Relaxed structures: Tl2CO

In Tl2CO, one O atom in 9 was replaced by N or F. All runs used one cell of 36 atoms, in which the atoms and the lattice relaxed.

N substituting for O in Tl2CO (P3m1), 1 in 9, relaxed in PBEsol (Quantum ESPRESSO):
{"group": "R3m", "cell": {"a": 11.255, "c": 17.849}, "sites": [["C", "9b", 0.1101, 0.5551, 0.131], ["C", "9b", 0.1105, 0.5553, 0.4646], ["C", "9b", 0.1108, 0.2215, 0.1289], ["N", "3a", 0, 0, 0.2868], ["O", "3a", 0, 0, 0.6249], ["O", "3a", 0, 0, 0.9564], ["O", "18c", 0.0013, 0.334, 0.2906], ["Tl", "3a", 0, 0, 0.1599], ["Tl", "3a", 0, 0, 0.4932], ["Tl", "3a", 0, 0, 0.8246], ["Tl", "9b", 0.1065, 0.2129, 0.3374], ["Tl", "9b", 0.1101, 0.555, 0.338], ["Tl", "9b", 0.1104, 0.5552, 0.6698], ["Tl", "18c", 0.0011, 0.3336, 0.1585]]}

F substituting for O in Tl2CO (P3m1), 1 in 9, relaxed in PBEsol (Quantum ESPRESSO):
{"group": "R3m", "cell": {"a": 11.401, "c": 17.694}, "sites": [["C", "9b", 0.1106, 0.5553, 0.7988], ["C", "9b", 0.1109, 0.5554, 0.1327], ["C", "9b", 0.1109, 0.2218, 0.7985], ["F", "3a", 0, 0, 0.2934], ["O", "3a", 0, 0, 0.6226], ["O", "3a", 0, 0, 0.9582], ["O", "18c", 0.0003, 0.3362, 0.2903], ["Tl", "3a", 0, 0, 0.1514], ["Tl", "3a", 0, 0, 0.4885], ["Tl", "3a", 0, 0, 0.8249], ["Tl", "9b", 0.0929, 0.5465, 0.0053], ["Tl", "9b", 0.1103, 0.2205, 0.67], ["Tl", "9b", 0.1109, 0.5554, 0.6694], ["Tl", "18c", 0.0009, 0.3336, 0.8242]]}
